Relaxed structures: AlBN2

Biaxial strain was applied to AlBN2 in the (110) plane. Positive strain is tensile. Indices refer to the conventional cell of the ordered crystal (P-4m2). On the cubic axes of the simpler crystal in which B and Al aren't told apart, (110) is of the type {100}. The atoms and the rest of the lattice relaxed, so that the only stress is the imposed one.

AlBN2 (P-4m2), -2% biaxial strain in the (110) plane, relaxed in PBEsol (Quantum ESPRESSO):
{"group": "C222", "cell": {"a": 3.875, "b": 4.025, "c": 4.046}, "sites": [["Al", "2a", 0, 0, 0], ["B", "2c", 0, 0.5, 0.5], ["N", "4k", 0.25, 0.25, 0.2912]]}

AlBN2 (P-4m2), -2% biaxial strain in the (110) plane, relaxed in optB88-vdW (VASP):
{"group": "C222", "cell": {"a": 3.898, "b": 4.046, "c": 4.052}, "sites": [["Al", "2a", 0, 0, 0], ["B", "2c", 0, 0.5, 0.5], ["N", "4k", 0.25, 0.25, 0.2893]]}

AlBN2 (P-4m2), -2% biaxial strain in the (110) plane, relaxed in r2SCAN (VASP):
{"group": "C222", "cell": {"a": 3.883, "b": 4.03, "c": 4.03}, "sites": [["Al", "2a", 0, 0, 0], ["B", "2c", 0, 0.5, 0.5], ["N", "4k", 0.25, 0.25, 0.2886]]}

AlBN2 (P-4m2), -1% biaxial strain in the (110) plane, relaxed in optB88-vdW (VASP):
{"group": "C222", "cell": {"a": 3.938, "b": 4.012, "c": 4.093}, "sites": [["Al", "2a", 0, 0, 0], ["B", "2c", 0, 0.5, 0.5], ["N", "4k", 0.25, 0.25, 0.2892]]}

AlBN2 (P-4m2), -1% biaxial strain in the (110) plane, relaxed in r2SCAN (VASP):
{"group": "C222", "cell": {"a": 3.923, "b": 3.997, "c": 4.071}, "sites": [["Al", "2a", 0, 0, 0], ["B", "2c", 0, 0.5, 0.5], ["N", "4k", 0.25, 0.25, 0.2885]]}

AlBN2 (P-4m2), +1% biaxial strain in the (110) plane, relaxed in optB88-vdW (VASP):
{"group": "C222", "cell": {"a": 3.942, "b": 4.017, "c": 4.176}, "sites": [["Al", "2a", 0, 0, 0], ["B", "2c", 0, 0.5, 0.5], ["N", "4k", 0.25, 0.25, 0.711]]}

AlBN2 (P-4m2), +1% biaxial strain in the (110) plane, relaxed in r2SCAN (VASP):
{"group": "C222", "cell": {"a": 3.927, "b": 4.002, "c": 4.153}, "sites": [["Al", "2a", 0, 0, 0], ["B", "2c", 0, 0.5, 0.5], ["N", "4k", 0.25, 0.25, 0.7117]]}

AlBN2 (P-4m2), +2% biaxial strain in the (110) plane, relaxed in optB88-vdW (VASP):
{"group": "C222", "cell": {"a": 3.906, "b": 4.057, "c": 4.217}, "sites": [["Al", "2a", 0, 0, 0], ["B", "2c", 0, 0.5, 0.5], ["N", "4k", 0.25, 0.25, 0.7111]]}

AlBN2 (P-4m2), +2% biaxial strain in the (110) plane, relaxed in r2SCAN (VASP):
{"group": "C222", "cell": {"a": 3.89, "b": 4.042, "c": 4.194}, "sites": [["Al", "2a", 0, 0, 0], ["B", "2c", 0, 0.5, 0.5], ["N", "4k", 0.25, 0.25, 0.7118]]}

AlBN2 (P-4m2), +2% biaxial strain in the (110) plane, other dimensions held, relaxed in optB88-vdW (VASP):
{"group": "C222", "cell": {"a": 3.978, "b": 4.057, "c": 4.217}, "sites": [["Al", "2a", 0, 0, 0], ["B", "2c", 0, 0.5, 0.5], ["N", "4k", 0.25, 0.25, 0.7115]]}

AlBN2 (P-4m2), +2% biaxial strain in the (110) plane, other dimensions held, relaxed in r2SCAN (VASP):
{"group": "C222", "cell": {"a": 3.962, "b": 4.042, "c": 4.194}, "sites": [["Al", "2a", 0, 0, 0], ["B", "2c", 0, 0.5, 0.5], ["N", "4k", 0.25, 0.25, 0.7122]]}
